Tetragonal CuAgMnSiTe4 from first principles

CuAgMnSiTe4 was built from Cu2HgSiTe4 (I-42m) by replacing 50% of the Cu by Ag in an ordered pattern, then replacing Hg by Mn.

HSE06: hybrid DFT (our DFT code), gave the structure
r2SCAN: meta-GGA DFT (our DFT code), relaxed for itself
PBEsol+SOC: plane-wave DFT (VASP), at the HSE06 geometry

Computing times, on virtual CPUs of a shared AMD EPYC server
Method | k-points | One run
HSE06 (our DFT code) | 8×8×8 | 4.8 min on 16 CPUs
HSE06 (VASP) | 3×3×3 | not given
r2SCAN (our DFT code) | 8×8×8 | 82 s on 6 CPUs
PBEsol+SOC (VASP) | 8×8×8 | not given
HISS (our DFT code) | 5×5×5 | 2.8 min on 8 CPUs
PBEsol+DMFT (w2dynamics) | 6×6×6 | not given
One run is the wall time to compute the 8-atom cell from scratch, at fixed geometry with those k-points, plus any analysis of its bands, orbitals and charges, which differs between methods. Semilocal runs correct the energies, forces and stresses of HSE06 (VASP) for a coarse k-mesh, and a single run's time leaves them out. DMFT's k-points and times are for primitive cells, which can have fewer atoms, and one run covers its bands and all the iterations of its loop.

The formation energy's elemental references include antiferromagnetic fcc Mn. Bulk CuAgMnSiTe4 was computed with parallel spins. At its relaxed geometry under PBEsol, the lower of two antiparallel starts ends within 15 meV per magnetic atom, so the true order is left open.

The crystal is tetragonal (I-4). Its primitive cell in fractional coordinates:
a, b, c = 7.502, 7.502, 7.502 Å; α, β, γ = 131.12°, 131.12°, 71.63°
Si 0.5 0.5 0
Ag 0.25 0.75 0.5
Cu 0.75 0.25 0.5
Te 0.132 0.5957 0.9753
Te 0.4043 0.3797 0.5363
Te 0.6203 0.1566 0.0247
Te 0.8434 0.868 0.4637
Mn 0 0 0

Band gap (eV): HSE06 gives 1.31, r2SCAN gives 0.50, PBEsol+SOC gives 0.00
Formation energy (eV/atom): HSE06 gives −0.320, r2SCAN gives −0.225
Spin moment per atom (μB): HSE06 gives 0.62, r2SCAN gives 0.62, PBEsol+SOC gives 0.62
Volume per atom (Å³): HSE06 gives 29.31, r2SCAN gives 28.89

In HSE06 the valence edge is mainly Te p. PBEsol in our DFT code disagrees on the formation energy, giving −0.005 eV/atom. The hybrid HISS in our DFT code disagrees on the band gap, giving 1.68 eV. Dynamical mean-field theory (PBEsol+DMFT in w2dynamics; U = 6 eV and J = 0.76 eV on Mn d; a static U of 2 eV on Te p) describes the paramagnet at 600 K. Such results depend on U and J, and a gap is typically 0.6 eV off. The paramagnet is an insulator, whose states are 2% Mn d just below the gap and 4% just above. It has a gap of about 1.1 eV and unscreened d moments of up to 4.8 μB.

At 0 K, the machine-learned potential PET-OMat-S finds no imaginary vibration in a supercell of 64 atoms.